Computed properties of Ga7As6Bi (I-4m2)

Ga7As6Bi was built from Ga7As6Sb (I-4m2; itself made from GaAs by substitution) by replacing Sb by Bi.

How was it computed?
We optimised the atoms and lattice with plane-wave r2SCAN in our DFT code, keeping the symmetry. We then ran the hybrid HSE06 (our DFT code) on the result.

Computing times, on virtual CPUs of a shared AMD EPYC server
Method | k-points | One run
r2SCAN (our DFT code) | 6×6×6 | 3.3 min on 1 CPU
mBEEF (VASP) | 6×6×6 | not given
HSE06 (our DFT code) | 4×4×4 | 82 s on 6 CPUs
HISS (our DFT code) | 4×4×4 | 1.9 min on 6 CPUs
One run is the wall time to compute the 14-atom cell from scratch, at fixed geometry with those k-points, plus any analysis of its bands, orbitals and charges, which differs between methods.

Spin-orbit coupling is left out of the properties listed below, though the crystal holds Bi. For the thermal conductivity, force constants were fitted to randomly displaced supercells, with k-meshes of their own, for the phonons' Boltzmann equation with three-phonon, four-phonon and isotope scattering. The crystal is perfect, ordered and at its 0 K volume, and conduction and scattering by electrons are left out. With r2SCAN or PBEsol, half of about 90 measured crystals came within a fifth and nine in ten within a factor of 2, not counting the softest and most anharmonic, for which no value is given. Where a gap was too narrow for Born charges, long-range dipole forces are left out, which in tests changed a value by up to about 10%. A random alloy can conduct several times less than an ordered one, and tens of times less if its masses differ widely. A learned potential lacks long-range dipole forces, and is typically 10 to 25% from DFT.

Where are the atoms?
Tetragonal, I-4m2 (No. 119), with a = 4.077 Å, c = 40.313 Å
Ga 4e (0, 0, 0.1383), 4e (0, 0, 0.2923), 4e (0, 0, 0.4308), 2a (0, 0, 0)
As 4f (1/2, 0, 0.1731), 4f (0, 1/2, 0.1038), 4f (1/2, 0, 0.0346)
Bi 2c (0, 1/2, 1/4)

What is known of its stability?
At 0 K, r2SCAN finds no imaginary vibration at the zone centre.

What does the calculation predict?
Method | Band gap (eV) | Formation energy (eV/atom) | Volume per atom (Å³) | Mean lattice thermal conductivity at 300 K (W/(m K))
r2SCAN | 0.11 | −0.363 | 23.93 | 14.2
HSE06 | 0.47 | n/a | n/a | n/a

The r2SCAN gap is so narrow that the bands may be crossed or inverted. The hybrid HISS in our DFT code disagrees on the band gap, giving 0.77 eV. The tight-binding model GFN1-xTB disagrees on the volume per atom, giving 25.81 Å³.